Tetragonal Pd5CdSb from first principles

Pd5CdSb was built from Pd5InSb (P4/mmm) by replacing In by Cd.

How was it computed?
Structure relaxed by r2SCAN in the program VASP. Also run on that structure: the hybrid HSE06 (VASP). Relaxed separately: PBEsol (VASP) and the machine-learned potential PET-OMAD-S.

Computing times, on virtual CPUs of a shared Intel Xeon server
Method | k-points | One run
r2SCAN (VASP) | 10×10×5 | 3.2 min on 2 CPUs
PBEsol (VASP) | 10×10×5 | 85 s on 1 CPU
revTPSS (VASP) | 10×10×5 | 7.6 min on 1 CPU
HSE06 (VASP) | 8×8×4 | 17 min on 16 CPUs
PET-OMAD-S | n/a | under 1 s on 1 CPU
One run is the wall time to compute the 7-atom cell from scratch, at fixed geometry with those k-points, plus any analysis of its bands, orbitals and charges, which differs between methods. HSE06 (VASP) takes its exact exchange from every second k-point along each axis.

HSE06 tends to make a metal's bands too wide and its moments too large, so a GGA is often nearer to measurement. The density of states is a broadened average over interpolated bands, and can be 20% or more from the value at the Fermi level itself.

Where are the atoms?
data_Pd5CdSb
_symmetry_space_group_name_H-M 'P4/mmm'
_symmetry_Int_Tables_number 123
_cell_length_a 4.065
_cell_length_b 4.065
_cell_length_c 7.333
_cell_angle_alpha 90
_cell_angle_beta 90
_cell_angle_gamma 90
loop_
_atom_site_label
_atom_site_fract_x
_atom_site_fract_y
_atom_site_fract_z
Pd1 0 0 0
Pd2 0 0.5 0.2717
Cd1 0.5 0.5 0
Sb1 0 0 0.5

What does the calculation predict?
Property | r2SCAN | HSE06 | PBEsol | PET-OMAD-S
Formation energy (eV/atom) | −0.400 | n/a | −0.363 | −0.373
Volume per atom (Å³) | 17.31 | n/a | 16.86 | 16.87
Bulk modulus (GPa) | n/a | n/a | n/a | 148
Density of states at E_F (states/eV per atom) | 0.33 | 0.23 | 0.37 | n/a

It has no band gap in r2SCAN, and the states at the Fermi level are mainly Pd d. It has none in HSE06 either.

What is known of its stability?
At 0 K, PET-OMAD-S finds no imaginary vibration in a supercell of 28 atoms.